Computed properties of Sb3Te2S2 (C2/m)

This crystal was modelled from Bi3Te2S2 (C2/m) by replacing Bi by Y, then replacing Y by Sb.

Method
We optimised the atoms and lattice with plane-wave PBEsol in GPAW, keeping the symmetry.

Computing times, on virtual CPUs of a shared Intel Xeon server
Method | k-points | One run
PBEsol (GPAW) | 11×7×11 | 7.4 min on 8 CPUs
r2SCAN (VASP) | 11×7×11 | not given
One run is the wall time to compute the 7-atom cell from scratch, at fixed geometry with those k-points, plus any analysis of its bands, orbitals and charges, which differs between methods.

The cell's proportions changed by 25% as it relaxed. The formation energy's elemental references include the S8 molecule. The density of states is a broadened average over interpolated bands, and can be 20% or more from the value at the Fermi level itself.

Structure
{"space_group": "C2/m (No. 12)", "abc_angstrom": [15.449, 4.015, 6.4], "angles": [90, 99.87, 90], "sites": [["S", "4i", 0.8389, 0, 0.1436], ["Te", "4i", 0.59, 0, 0.3267], ["Sb", "2a", 0, 0, 0], ["Sb", "4i", 0.2339, 0, 0.254]]}

Properties
Formation energy (eV/atom): PBEsol gives −0.083
Volume per atom (Å³): PBEsol gives 27.93
Density of states at E_F (states/eV per atom): PBEsol gives 0.43

It has no band gap in PBEsol. The machine-learned potential MACE-MPA-0 has no result, as it relaxes the crystal to another structure.